Trigonal NaMgTeI from first principles

The starting structure is a calculated one from the Alexandria database (agm005191446).

Structure relaxed by r2SCAN in the program VASP. Relaxed separately: PBEsol (VASP).

Computing times, on virtual CPUs of a shared Intel Xeon server
Method | k-points | One run
r2SCAN (VASP) | 8×8×4 | 1.8 min on 1 CPU
PBEsol (VASP) | 8×8×4 | 58 s on 1 CPU
TPSS (VASP) | 8×8×4 | 3.5 min on 1 CPU
mBEEF (VASP) | 8×8×4 | 80 s on 1 CPU
DD-r2SCANH (VASP) | 4×4×2 | 84 s on 2 CPUs
HSE06 (VASP) | 4×4×2 | 1.9 min on 2 CPUs
RPA@r2SCAN (VASP) | n/a | 57 min on 16 CPUs
One run is the wall time to compute the 4-atom cell from scratch, at fixed geometry with those k-points, plus any analysis of its bands, orbitals and charges, which differs between methods. One run of DD-r2SCANH (VASP) leaves out the run for its permittivity. Semilocal runs correct the energies, forces and stresses of HSE06 (VASP) for a coarse k-mesh, and a single run's time leaves them out. The RPA's time for a cell covers about twenty starts of its program, on the primitive cell and several k-meshes, which count as one run.

Spin-orbit coupling is left out of the properties listed below, though the crystal holds I and Te. The formation energy's elemental references include the I2 molecule. For the thermal conductivity, force constants were fitted to randomly displaced supercells, with k-meshes of their own, for the phonons' Boltzmann equation with three-phonon, four-phonon and isotope scattering. The crystal is perfect, ordered and at its 0 K volume, and conduction and scattering by electrons are left out. With r2SCAN or PBEsol, half of about 90 measured crystals came within a fifth and nine in ten within a factor of 2, not counting the softest and most anharmonic, for which no value is given. Heat that tunnels between modes is added, by Wigner's formula. Where no program gave Born charges under r2SCAN, PBEsol's were used, which in eleven tests changed a value by up to 4%. Where vibrations are sensitive to thermal motion, as here, PBEsol has typically come out a sixth too low. A learned potential lacks long-range dipole forces, and is typically 10 to 25% from DFT.

The crystal is trigonal (P3m1). Its primitive cell in fractional coordinates:
a, b, c = 4.511, 4.511, 7.644 Å; α, β, γ = 90°, 90°, 120°
Na 0 0 0.0027
Mg 0.3333 0.6667 0.4137
Te 0.6667 0.3333 0.2765
I 0.3333 0.6667 0.7737

At 0 K, PBEsol finds no imaginary vibration at the zone centre. The RPA's numerical error is about 5 meV per atom in a crystal with a clear gap and 15 in one without, or at times three times that, so it doesn't resolve smaller differences. In RPA@r2SCAN (VASP), at the r2SCAN geometry, this crystal's formation energy from the elements is −1.334 eV/atom.

Band gap (eV): r2SCAN gives 3.27, PBEsol gives 2.50
Formation energy (eV/atom): r2SCAN gives −1.279, PBEsol gives −1.071
Volume per atom (Å³): r2SCAN gives 33.68, PBEsol gives 33.15
Mean lattice thermal conductivity at 300 K (W/(m K)): r2SCAN gives 1.42, PBEsol gives 1.02

In r2SCAN the gap is direct; the valence edge is mainly Te p; the conduction edge is mainly Te s and Mg s. The hybrid DD-r2SCANH in the program VASP disagrees on the band gap, giving 4.33 eV.